Orthorhombic Na3HF2 from first principles

The starting structure is a calculated one from the Alexandria database (agm003429114).

Method
The geometry is from r2SCAN (our DFT code, 500 eV cutoff) under symmetry constraints. Single-point runs followed with G0W0@r2SCAN (VASP). Values from PBEsol (our DFT code) and the machine-learned potential SevenNet-0 follow a separate relaxation.

Computing times, on virtual CPUs of a shared AMD EPYC server
Method | k-points | One run
r2SCAN (our DFT code) | 8×8×8 | 27 s on 1 CPU
PBEsol (our DFT code) | 8×8×8 | 21 s on 1 CPU
r2SCAN+D3(BJ) (GPAW) | 8×8×8 | not given
N12-SX (VASP) | 5×5×5 | not given
HSE06 (our DFT code) | 5×5×5 | 38 s on 1 CPU
G0W0@r2SCAN (VASP) | 4×4×4 | not given
evGW0@r2SCAN (VASP) | 4×4×4 | not given
G0W0+BSE (VASP) | 7×7×7 | not given
SevenNet-0 | n/a | under 1 s on 1 CPU
One run is the wall time to compute the 6-atom cell from scratch, at fixed geometry with those k-points, plus any analysis of its bands, orbitals and charges, which differs between methods. The time of a method with +BSE in its name includes its semilocal bands and screening, but not the run whose gap it borrows.

The G0W0@r2SCAN gap is rough, as its basis and k-mesh aren't fully converged.

Structure
{"space_group": "Immm (No. 71)", "abc_angstrom": [3.291, 4.642, 9.869], "angles": [90, 90, 90], "sites": [["H", "2d", 0, 0.5, 0], ["F", "4j", 0.5, 0, 0.1669], ["Na", "2a", 0, 0, 0], ["Na", "4i", 0, 0, 0.3294]]}

Na has 4 F at 2.30 to 2.33 and 2 H at 2.32 to 2.35 Å.

Properties
Property | r2SCAN | G0W0@r2SCAN | PBEsol | SevenNet-0
Band gap (eV) | 5.16 | 8.44 | 4.33 | n/a
Formation energy (eV/atom) | −2.057 | n/a | −1.869 | −1.840
Volume per atom (Å³) | 12.56 | n/a | 12.78 | 13.28
Mean static permittivity | 5.6 | n/a | 6.4 | n/a
Bulk modulus (GPa) | n/a | n/a | 38 | 32
Harmonic-mean electron mass (m_e) | 0.714 | n/a | 0.706 | n/a
Mean electronic permittivity | 2.09 | n/a | 2.23 | n/a

In r2SCAN the gap is indirect; the valence edge is mainly H s; the conduction edge is mainly Na s. The self-consistent evGW0@r2SCAN in the program VASP gives a band gap of 8.76 eV. Local-orbital LDA in the program CP2K disagrees on the volume per atom, giving 11.59 Å³. Excitons were added by the Bethe-Salpeter equation (G0W0+BSE, in VASP), on PBEsol bands moved rigidly to the gap of G0W0@r2SCAN. In tests, such excitons' binding energies lay up to 35% above those of published calculations. The ions are held still. In a polar crystal their screening weakens the real binding, at times severalfold if it is well under 1 eV. The equation's k-mesh and limited bands can put its refractive index 5% off, or 10% near the absorption edge. Too narrow a borrowed gap puts the excitons too low by as much, and an index too high. In G0W0+BSE, the lowest direct exciton's binding energy is 1.96 eV, the lowest bright exciton's energy is 7.39 eV and the mean refractive index at 589 nm is 1.47. The binding energy counts from the smallest direct gap, and that exciton is bright.

Stability
At 0 K, r2SCAN finds no imaginary vibration at the zone centre.